Computed properties of Lu3ZrRu4 (C2/m)

Lu3ZrRu4 was derived from Hf3ZrRu4 (Pmmm) by rearranging the Zr and Hf atoms into a pattern of space group C2/m, then replacing Hf by Lu.

How was it computed?
Structure relaxed by r2SCAN in our DFT code. Also run on that structure: the hybrid HSE06 (our DFT code). Relaxed separately: PBEsol (our DFT code).

Computing times, on virtual CPUs of a shared AMD EPYC server
Method | k-points | One run
r2SCAN (our DFT code) | 6×6×6 | 2.6 min on 2 CPUs
r2SCAN (VASP) | 6×6×6 | not given
PBEsol (our DFT code) | 6×6×6 | 2.6 min on 2 CPUs
r2SCAN+D3(BJ)-ATM+SOC (our DFT code) | 6×6×6 | 5.1 min on 8 CPUs
HSE06 (our DFT code) | 6×6×6 | 2 min on 16 CPUs
HSEsol (our DFT code) | 6×6×6 | 1.9 min on 16 CPUs
One run is the wall time to compute the 16-atom cell from scratch, at fixed geometry with those k-points, plus any analysis of its bands, orbitals and charges, which differs between methods.

HSE06 tends to make a metal's bands too wide and its moments too large, so a GGA is often nearer to measurement. The density of states is a broadened average over interpolated bands, and can be 20% or more from the value at the Fermi level itself.

Where are the atoms?
The crystal is monoclinic (C2/m). Its primitive cell in extended XYZ format, in Å:
16
Lattice="-3.2979 4.6661 0.0016 -3.2979 -4.6661 -0.0016 3.2979 0.0003 9.3015" pbc="T T T"
Zr 0 -0.005 4.653
Zr -3.298 -2.328 2.323
Lu -3.298 0.009 4.651
Lu 0 4.657 9.301
Lu 0 0.01 9.3
Lu -3.298 2.324 2.326
Lu 0 2.343 6.979
Lu 0 -2.342 6.977
Ru -1.684 -2.332 0.049
Ru -4.912 -2.332 0.049
Ru -1.681 -2.334 4.606
Ru -1.617 2.332 4.608
Ru -4.979 0.001 2.369
Ru -1.617 0.001 2.369
Ru 1.614 -0.001 6.926
Ru -1.614 -0.001 6.926

What does the calculation predict?
Formation energy (eV/atom): r2SCAN gives −0.557, PBEsol gives −0.454
Volume per atom (Å³): r2SCAN gives 17.89, PBEsol gives 17.46
Bulk modulus (GPa): PBEsol gives 155
Density of states within 0.4 eV of E_F (states/eV per atom): r2SCAN gives 0.71, HSE06 gives 0.45, PBEsol gives 0.78
Shear modulus (GPa): PBEsol gives 69
Debye temperature from elasticity (K): PBEsol gives 305

It has no band gap in r2SCAN. It has none in HSE06 or HSEsol either.

What is known of its stability?
At 0 K, PBEsol finds no imaginary vibration at the zone centre.